Relaxed structures: Ba4In4AsP3

In Ba4In4AsP3, every Ba atom was replaced by Ca or Sr. Each began in the structure of Ba4In4AsP3, and the atoms and the lattice relaxed within its symmetry.

Ca4In4AsP3 (Pm), relaxed in PBEsol (GPAW):
{"group": "Pm", "cell": {"a": 7.128, "b": 4.527, "c": 9.314, "beta": 90.44}, "sites": [["As", "1b", 0.6342, 0.5, 0.6637], ["Ca", "1a", 0.3581, 0, 0.6569], ["Ca", "1a", 0.8659, 0, 0.8464], ["Ca", "1b", 0.1355, 0.5, 0.1579], ["Ca", "1b", 0.6351, 0.5, 0.3383], ["In", "1a", 0.0184, 0, 0.4149], ["In", "1a", 0.5153, 0, 0.085], ["In", "1b", 0.4805, 0.5, 0.9197], ["In", "1b", 0.9923, 0.5, 0.5823], ["P", "1a", 0.366, 0, 0.333], ["P", "1a", 0.8651, 0, 0.1667], ["P", "1b", 0.1337, 0.5, 0.8352]]}

Sr4In4AsP3 (Pm), relaxed in PBEsol (GPAW):
{"group": "Pm", "cell": {"a": 7.424, "b": 4.753, "c": 9.248, "beta": 90.42}, "sites": [["As", "1b", 0.6485, 0.5, 0.6698], ["In", "1a", 0.0127, 0, 0.4186], ["In", "1a", 0.51, 0, 0.0812], ["In", "1b", 0.4854, 0.5, 0.9234], ["In", "1b", 0.9967, 0.5, 0.5788], ["P", "1a", 0.3507, 0, 0.3268], ["P", "1a", 0.8502, 0, 0.1729], ["P", "1b", 0.1488, 0.5, 0.8291], ["Sr", "1a", 0.3627, 0, 0.6604], ["Sr", "1a", 0.8695, 0, 0.8421], ["Sr", "1b", 0.1325, 0.5, 0.1622], ["Sr", "1b", 0.6322, 0.5, 0.3346]]}

Sr4In4AsP3 (Pm), held on the lattice of Ba4In4AsP3, relaxed in r2SCAN (VASP):
{"group": "Pm", "cell": {"a": 7.764, "b": 5.04, "c": 9.46, "beta": 90.45}, "sites": [["As", "1b", 0.6509, 0.5, 0.6741], ["In", "1a", 0.0183, 0, 0.4188], ["In", "1a", 0.5146, 0, 0.0807], ["In", "1b", 0.4798, 0.5, 0.9243], ["In", "1b", 0.9918, 0.5, 0.5786], ["P", "1a", 0.3485, 0, 0.3228], ["P", "1a", 0.848, 0, 0.1765], ["P", "1b", 0.1511, 0.5, 0.8259], ["Sr", "1a", 0.3716, 0, 0.6589], ["Sr", "1a", 0.8771, 0, 0.8423], ["Sr", "1b", 0.1244, 0.5, 0.162], ["Sr", "1b", 0.624, 0.5, 0.3351]]}

Sr4In4AsP3 (Pm), held on the lattice of Ba4In4AsP3, relaxed in PBEsol (GPAW):
{"group": "Pm", "cell": {"a": 7.646, "b": 4.976, "c": 9.36, "beta": 90.45}, "sites": [["As", "1b", 0.6504, 0.5, 0.6728], ["In", "1a", 0.0168, 0, 0.4191], ["In", "1a", 0.5134, 0, 0.0804], ["In", "1b", 0.4812, 0.5, 0.9248], ["In", "1b", 0.9933, 0.5, 0.5781], ["P", "1a", 0.3489, 0, 0.3242], ["P", "1a", 0.8485, 0, 0.1753], ["P", "1b", 0.1505, 0.5, 0.827], ["Sr", "1a", 0.3693, 0, 0.6597], ["Sr", "1a", 0.8756, 0, 0.842], ["Sr", "1b", 0.1264, 0.5, 0.1625], ["Sr", "1b", 0.6258, 0.5, 0.3342]]}
